Relaxed structures: InGaP2

In InGaP2, a fraction x of the P atoms was replaced by As. Every composition used one cell of 8 atoms with 4 of these sites, and the atoms and the lattice relaxed.

InGaP2 (R-3m), relaxed in r2SCAN+D3(BJ)-ATM:
{"group": "R-3m", "cell": {"a": 3.978, "c": 39.995}, "sites": [["Ga", "6c", 0, 0, 0.2853], ["In", "6c", 0, 0, 0.2198], ["P", "6c", 0, 0, 0.0276], ["P", "6c", 0, 0, 0.4727]]}

InGaP2 (R-3m), relaxed in HISS:
{"group": "R-3m", "cell": {"a": 3.974, "c": 39.881}, "sites": [["Ga", "6c", 0, 0, 0.2854], ["In", "6c", 0, 0, 0.2194], ["P", "6c", 0, 0, 0.0275], ["P", "6c", 0, 0, 0.4728]]}

In2Ga2AsP3 (R3m), relaxed in r2SCAN:
{"group": "R3m", "cell": {"a": 4.04, "c": 40.477}, "sites": [["As", "3a", 0, 0, 0.0282], ["Ga", "3a", 0, 0, 0.2842], ["Ga", "3a", 0, 0, 0.7164], ["In", "3a", 0, 0, 0.219], ["In", "3a", 0, 0, 0.7815], ["P", "3a", 0, 0, 0.4731], ["P", "3a", 0, 0, 0.5272], ["P", "3a", 0, 0, 0.9705]]}

In2Ga2AsP3 (R3m), relaxed in PBEsol:
{"group": "R3m", "cell": {"a": 4.024, "c": 40.299}, "sites": [["As", "3a", 0, 0, 0.9717], ["Ga", "3a", 0, 0, 0.2836], ["Ga", "3a", 0, 0, 0.7157], ["In", "3a", 0, 0, 0.2186], ["In", "3a", 0, 0, 0.7809], ["P", "3a", 0, 0, 0.0297], ["P", "3a", 0, 0, 0.4726], ["P", "3a", 0, 0, 0.527]]}

In2Ga2AsP3 (R3m), relaxed in HSE06:
{"group": "R3m", "cell": {"a": 4.045, "c": 40.487}, "sites": [["As", "3a", 0, 0, 0.9719], ["Ga", "3a", 0, 0, 0.2836], ["Ga", "3a", 0, 0, 0.7158], ["In", "3a", 0, 0, 0.2183], ["In", "3a", 0, 0, 0.7813], ["P", "3a", 0, 0, 0.0294], ["P", "3a", 0, 0, 0.4728], ["P", "3a", 0, 0, 0.5269]]}

InGaAsP (R3m), relaxed in r2SCAN:
{"group": "R3m", "cell": {"a": 4.08, "c": 40.902}, "sites": [["As", "3a", 0, 0, 0.0282], ["As", "3a", 0, 0, 0.5274], ["Ga", "3a", 0, 0, 0.2853], ["Ga", "3a", 0, 0, 0.7158], ["In", "3a", 0, 0, 0.2208], ["In", "3a", 0, 0, 0.7804], ["P", "3a", 0, 0, 0.471], ["P", "3a", 0, 0, 0.971]]}

InGaAsP (R3m), relaxed in PBEsol:
{"group": "R3m", "cell": {"a": 4.063, "c": 40.762}, "sites": [["As", "3a", 0, 0, 0.0283], ["As", "3a", 0, 0, 0.5275], ["Ga", "3a", 0, 0, 0.2854], ["Ga", "3a", 0, 0, 0.7158], ["In", "3a", 0, 0, 0.221], ["In", "3a", 0, 0, 0.7803], ["P", "3a", 0, 0, 0.4708], ["P", "3a", 0, 0, 0.9708]]}

InGaAsP (R3m), relaxed in r2SCAN+D3(BJ)-ATM:
{"group": "R3m", "cell": {"a": 4.061, "c": 40.768}, "sites": [["As", "3a", 0, 0, 0.0282], ["As", "3a", 0, 0, 0.5274], ["Ga", "3a", 0, 0, 0.2854], ["Ga", "3a", 0, 0, 0.7158], ["In", "3a", 0, 0, 0.2209], ["In", "3a", 0, 0, 0.7803], ["P", "3a", 0, 0, 0.471], ["P", "3a", 0, 0, 0.971]]}

InGaAsP (R3m), relaxed in HSE06:
{"group": "R3m", "cell": {"a": 4.085, "c": 40.926}, "sites": [["As", "3a", 0, 0, 0.4726], ["As", "3a", 0, 0, 0.9719], ["Ga", "3a", 0, 0, 0.2841], ["Ga", "3a", 0, 0, 0.7148], ["In", "3a", 0, 0, 0.2193], ["In", "3a", 0, 0, 0.7795], ["P", "3a", 0, 0, 0.0289], ["P", "3a", 0, 0, 0.529]]}

InGaAsP (R3m), relaxed in HISS:
{"group": "R3m", "cell": {"a": 4.054, "c": 40.657}, "sites": [["As", "3a", 0, 0, 0.4726], ["As", "3a", 0, 0, 0.9719], ["Ga", "3a", 0, 0, 0.2841], ["Ga", "3a", 0, 0, 0.7148], ["In", "3a", 0, 0, 0.2193], ["In", "3a", 0, 0, 0.7795], ["P", "3a", 0, 0, 0.0288], ["P", "3a", 0, 0, 0.5289]]}

In2Ga2As3P (R3m), relaxed in r2SCAN:
{"group": "R3m", "cell": {"a": 4.122, "c": 41.226}, "sites": [["As", "3a", 0, 0, 0.03], ["As", "3a", 0, 0, 0.5272], ["As", "3a", 0, 0, 0.9705], ["Ga", "3a", 0, 0, 0.2837], ["Ga", "3a", 0, 0, 0.7169], ["In", "3a", 0, 0, 0.2197], ["In", "3a", 0, 0, 0.7811], ["P", "3a", 0, 0, 0.471]]}

In2Ga2As3P (R3m), relaxed in PBEsol:
{"group": "R3m", "cell": {"a": 4.108, "c": 41.08}, "sites": [["As", "3a", 0, 0, 0.0296], ["As", "3a", 0, 0, 0.4728], ["As", "3a", 0, 0, 0.9699], ["Ga", "3a", 0, 0, 0.2831], ["Ga", "3a", 0, 0, 0.7162], ["In", "3a", 0, 0, 0.219], ["In", "3a", 0, 0, 0.7802], ["P", "3a", 0, 0, 0.5292]]}

In2Ga2As3P (R3m), relaxed in HSE06:
{"group": "R3m", "cell": {"a": 4.128, "c": 41.253}, "sites": [["As", "3a", 0, 0, 0.0298], ["As", "3a", 0, 0, 0.5271], ["As", "3a", 0, 0, 0.9706], ["Ga", "3a", 0, 0, 0.2837], ["Ga", "3a", 0, 0, 0.717], ["In", "3a", 0, 0, 0.2194], ["In", "3a", 0, 0, 0.7814], ["P", "3a", 0, 0, 0.4711]]}

InGaAs2 (R-3m), relaxed in r2SCAN:
{"group": "R-3m", "cell": {"a": 4.163, "c": 41.63}, "sites": [["As", "6c", 0, 0, 0.0295], ["As", "6c", 0, 0, 0.4709], ["Ga", "6c", 0, 0, 0.2842], ["In", "6c", 0, 0, 0.2207]]}

InGaAs2 (R-3m), relaxed in PBEsol:
{"group": "R-3m", "cell": {"a": 4.147, "c": 41.543}, "sites": [["As", "6c", 0, 0, 0.0296], ["As", "6c", 0, 0, 0.4708], ["Ga", "6c", 0, 0, 0.2843], ["In", "6c", 0, 0, 0.2209]]}

InGaAs2 (R-3m), relaxed in HSE06:
{"group": "R-3m", "cell": {"a": 4.17, "c": 41.653}, "sites": [["As", "6c", 0, 0, 0.0294], ["As", "6c", 0, 0, 0.471], ["Ga", "6c", 0, 0, 0.2841], ["In", "6c", 0, 0, 0.2203]]}

InGaAs2 (R-3m), relaxed in HISS:
{"group": "R-3m", "cell": {"a": 4.137, "c": 41.37}, "sites": [["As", "6c", 0, 0, 0.0293], ["As", "6c", 0, 0, 0.471], ["Ga", "6c", 0, 0, 0.2841], ["In", "6c", 0, 0, 0.2203]]}
